Relaxed structures: PdSe2

In PdSe2, one Pd atom in 8 was replaced by Co or Au. All runs used one cell of 24 atoms, in which the atoms and the lattice relaxed.

Au substituting for Pd in PdSe2 (Pa-3), 1 in 8, relaxed in PBE (VASP):
{"group": "R-3", "cell": {"a": 8.92, "c": 21.796}, "sites": [["Au", "3a", 0, 0, 0], ["Pd", "3b", 0, 0, 0.5], ["Pd", "9d", 0, 0.5, 0.5], ["Pd", "9e", 0, 0.5, 0], ["Se", "6c", 0, 0, 0.1936], ["Se", "6c", 0, 0, 0.3054], ["Se", "18f", 0.0165, 0.2679, 0.067], ["Se", "18f", 0.0181, 0.2574, 0.5649]]}
